Relaxed structures: KFeF3

In KFeF3, one K atom in 8 was replaced by Sr or Ba. All runs used one cell of 40 atoms, in which the atoms and the lattice relaxed.

Sr substituting for K in KFeF3 (Pm-3m), 1 in 8, spin-polarized, relaxed in r2SCAN (doubtful: the cells may be in different spin or electronic states, so their differences needn't come from the stated change):
{"group": "P-4", "cell": {"a": 8.278, "c": 8.142}, "sites": [["F", "4h", 0.0025, 0.2318, 0.7894], ["F", "4h", 0.0055, 0.7636, 0.2135], ["F", "4h", 0.2262, 0.7723, 0.5075], ["F", "4h", 0.2465, 0.4943, 0.7285], ["F", "4h", 0.2509, 0.5032, 0.2731], ["F", "4h", 0.2669, 0.268, 0.0081], ["Fe", "4h", 0.2505, 0.2509, 0.7504], ["Fe", "4h", 0.2507, 0.7492, 0.7489], ["K", "1b", 0, 0, 0.5], ["K", "1c", 0.5, 0.5, 0], ["K", "1d", 0.5, 0.5, 0.5], ["K", "2g", 0, 0.5, 0.4976], ["K", "2g", 0, 0.5, 0.999], ["Sr", "1a", 0, 0, 0]]}

Sr substituting for K in KFeF3 (Pm-3m), 1 in 8, spin-polarized, relaxed in r2SCAN+rVV10 (doubtful: the cells may be in different spin or electronic states, so their differences needn't come from the stated change):
{"group": "P-4", "cell": {"a": 8.236, "c": 8.099}, "sites": [["F", "4h", 0.0032, 0.2334, 0.7887], ["F", "4h", 0.0043, 0.7648, 0.2124], ["F", "4h", 0.2259, 0.7735, 0.5069], ["F", "4h", 0.248, 0.4953, 0.7273], ["F", "4h", 0.2498, 0.5037, 0.2733], ["F", "4h", 0.268, 0.2683, 0.0075], ["Fe", "4h", 0.2507, 0.2508, 0.7502], ["Fe", "4h", 0.2507, 0.7493, 0.7488], ["K", "1b", 0, 0, 0.5], ["K", "1c", 0.5, 0.5, 0], ["K", "1d", 0.5, 0.5, 0.5], ["K", "2g", 0, 0.5, 0.4991], ["K", "2g", 0, 0.5, 0.9996], ["Sr", "1a", 0, 0, 0]]}

Ba substituting for K in KFeF3 (Pm-3m), 1 in 8, spin-polarized, relaxed in r2SCAN (doubtful: the cells may be in different spin or electronic states, so their differences needn't come from the stated change):
{"group": "Pm-3m", "cell": {"a": 8.261}, "sites": [["Ba", "1a", 0, 0, 0], ["F", "12i", 0, 0.2466, 0.2466], ["F", "12j", 0.2437, 0.2437, 0.5], ["Fe", "8g", 0.2517, 0.2517, 0.2517], ["K", "1b", 0.5, 0.5, 0.5], ["K", "3c", 0, 0.5, 0.5], ["K", "3d", 0, 0, 0.5]]}

Ba substituting for K in KFeF3 (Pm-3m), 1 in 8, spin-polarized, relaxed in PBEsol:
{"group": "Pm-3m", "cell": {"a": 8.211}, "sites": [["Ba", "1a", 0, 0, 0], ["F", "12i", 0, 0.2432, 0.2432], ["F", "12j", 0.2486, 0.2486, 0.5], ["Fe", "8g", 0.2518, 0.2518, 0.2518], ["K", "1b", 0.5, 0.5, 0.5], ["K", "3c", 0, 0.5, 0.5], ["K", "3d", 0, 0, 0.5]]}

Ba substituting for K in KFeF3 (Pm-3m), 1 in 8, spin-polarized, relaxed in r2SCAN+rVV10 (doubtful: the cells may be in different spin or electronic states, so their differences needn't come from the stated change):
{"group": "Pm-3m", "cell": {"a": 8.219}, "sites": [["Ba", "1a", 0, 0, 0], ["F", "12i", 0, 0.2469, 0.2469], ["F", "12j", 0.2435, 0.2435, 0.5], ["Fe", "8g", 0.2517, 0.2517, 0.2517], ["K", "1b", 0.5, 0.5, 0.5], ["K", "3c", 0, 0.5, 0.5], ["K", "3d", 0, 0, 0.5]]}
